Relaxed structures: Si3C

Biaxial strain was applied to Si3C in the (0001) plane. Positive strain is tensile. The atoms and the rest of the lattice relaxed, so that the only stress is the imposed one.

Si3C (P3m1), +0.8% biaxial strain in the (0001) plane, relaxed in r2SCAN (VASP):
{"group": "P3m1", "cell": {"a": 3.448, "c": 17.762}, "sites": [["C", "1a", 0, 0, 0.209], ["C", "1a", 0, 0, 0.3026], ["C", "1a", 0, 0, 0.6347], ["Si", "1a", 0, 0, 0.5265], ["Si", "1a", 0, 0, 0.8549], ["Si", "1a", 0, 0, 0.9857], ["Si", "1c", "2/3", "1/3", 0.0426], ["Si", "1c", "2/3", "1/3", 0.175], ["Si", "1c", "2/3", "1/3", 0.3363], ["Si", "1c", "2/3", "1/3", 0.4685], ["Si", "1c", "2/3", "1/3", 0.666], ["Si", "1c", "2/3", "1/3", 0.7983]]}

Si3C (P3m1), +0.8% biaxial strain in the (0001) plane, relaxed in PBEsol (GPAW):
{"group": "P3m1", "cell": {"a": 3.416, "c": 17.846}, "sites": [["C", "1a", 0, 0, 0.2101], ["C", "1a", 0, 0, 0.3021], ["C", "1a", 0, 0, 0.6347], ["Si", "1a", 0, 0, 0.5271], ["Si", "1a", 0, 0, 0.8556], ["Si", "1a", 0, 0, 0.9856], ["Si", "1c", "2/3", "1/3", 0.045], ["Si", "1c", "2/3", "1/3", 0.1769], ["Si", "1c", "2/3", "1/3", 0.335], ["Si", "1c", "2/3", "1/3", 0.4668], ["Si", "1c", "2/3", "1/3", 0.6647], ["Si", "1c", "2/3", "1/3", 0.7964]]}

Si3C (P3m1), +1.6% biaxial strain in the (0001) plane, relaxed in r2SCAN (VASP):
{"group": "P3m1", "cell": {"a": 3.475, "c": 17.722}, "sites": [["C", "1a", 0, 0, 0.2088], ["C", "1a", 0, 0, 0.3025], ["C", "1a", 0, 0, 0.6348], ["Si", "1a", 0, 0, 0.5262], ["Si", "1a", 0, 0, 0.8546], ["Si", "1a", 0, 0, 0.9858], ["Si", "1c", "2/3", "1/3", 0.0419], ["Si", "1c", "2/3", "1/3", 0.1746], ["Si", "1c", "2/3", "1/3", 0.3366], ["Si", "1c", "2/3", "1/3", 0.4691], ["Si", "1c", "2/3", "1/3", 0.6662], ["Si", "1c", "2/3", "1/3", 0.7988]]}

Si3C (P3m1), +1.6% biaxial strain in the (0001) plane, relaxed in PBEsol (GPAW):
{"group": "P3m1", "cell": {"a": 3.444, "c": 17.797}, "sites": [["C", "1a", 0, 0, 0.2099], ["C", "1a", 0, 0, 0.3021], ["C", "1a", 0, 0, 0.6349], ["Si", "1a", 0, 0, 0.5269], ["Si", "1a", 0, 0, 0.8552], ["Si", "1a", 0, 0, 0.9858], ["Si", "1c", "2/3", "1/3", 0.0442], ["Si", "1c", "2/3", "1/3", 0.1766], ["Si", "1c", "2/3", "1/3", 0.3351], ["Si", "1c", "2/3", "1/3", 0.4673], ["Si", "1c", "2/3", "1/3", 0.6649], ["Si", "1c", "2/3", "1/3", 0.7971]]}

Si3C (P3m1), +2.4% biaxial strain in the (0001) plane, relaxed in r2SCAN (VASP):
{"group": "P3m1", "cell": {"a": 3.502, "c": 17.686}, "sites": [["C", "1a", 0, 0, 0.2087], ["C", "1a", 0, 0, 0.3025], ["C", "1a", 0, 0, 0.6349], ["Si", "1a", 0, 0, 0.526], ["Si", "1a", 0, 0, 0.8543], ["Si", "1a", 0, 0, 0.986], ["Si", "1c", "2/3", "1/3", 0.0411], ["Si", "1c", "2/3", "1/3", 0.1741], ["Si", "1c", "2/3", "1/3", 0.3369], ["Si", "1c", "2/3", "1/3", 0.4697], ["Si", "1c", "2/3", "1/3", 0.6665], ["Si", "1c", "2/3", "1/3", 0.7994]]}

Si3C (P3m1), +2.4% biaxial strain in the (0001) plane, relaxed in PBEsol (GPAW):
{"group": "P3m1", "cell": {"a": 3.471, "c": 17.752}, "sites": [["C", "1a", 0, 0, 0.2097], ["C", "1a", 0, 0, 0.3021], ["C", "1a", 0, 0, 0.635], ["Si", "1a", 0, 0, 0.5267], ["Si", "1a", 0, 0, 0.8549], ["Si", "1a", 0, 0, 0.986], ["Si", "1c", "2/3", "1/3", 0.0435], ["Si", "1c", "2/3", "1/3", 0.1762], ["Si", "1c", "2/3", "1/3", 0.3352], ["Si", "1c", "2/3", "1/3", 0.4678], ["Si", "1c", "2/3", "1/3", 0.6652], ["Si", "1c", "2/3", "1/3", 0.7977]]}

Si3C (P3m1), +2.4% biaxial strain in the (0001) plane, other dimensions held, relaxed in r2SCAN (VASP):
{"group": "P3m1", "cell": {"a": 3.502, "c": 17.803}, "sites": [["C", "1a", 0, 0, 0.2089], ["C", "1a", 0, 0, 0.3023], ["C", "1a", 0, 0, 0.6346], ["Si", "1a", 0, 0, 0.526], ["Si", "1a", 0, 0, 0.8544], ["Si", "1a", 0, 0, 0.986], ["Si", "1c", "2/3", "1/3", 0.0413], ["Si", "1c", "2/3", "1/3", 0.1742], ["Si", "1c", "2/3", "1/3", 0.3369], ["Si", "1c", "2/3", "1/3", 0.4696], ["Si", "1c", "2/3", "1/3", 0.6664], ["Si", "1c", "2/3", "1/3", 0.7993]]}

Si3C (P3m1), +2.4% biaxial strain in the (0001) plane, other dimensions held, relaxed in PBEsol (GPAW):
{"group": "P3m1", "cell": {"a": 3.471, "c": 17.908}, "sites": [["C", "1a", 0, 0, 0.21], ["C", "1a", 0, 0, 0.3019], ["C", "1a", 0, 0, 0.6346], ["Si", "1a", 0, 0, 0.5267], ["Si", "1a", 0, 0, 0.855], ["Si", "1a", 0, 0, 0.986], ["Si", "1c", "2/3", "1/3", 0.0438], ["Si", "1c", "2/3", "1/3", 0.1764], ["Si", "1c", "2/3", "1/3", 0.3352], ["Si", "1c", "2/3", "1/3", 0.4677], ["Si", "1c", "2/3", "1/3", 0.6652], ["Si", "1c", "2/3", "1/3", 0.7976]]}
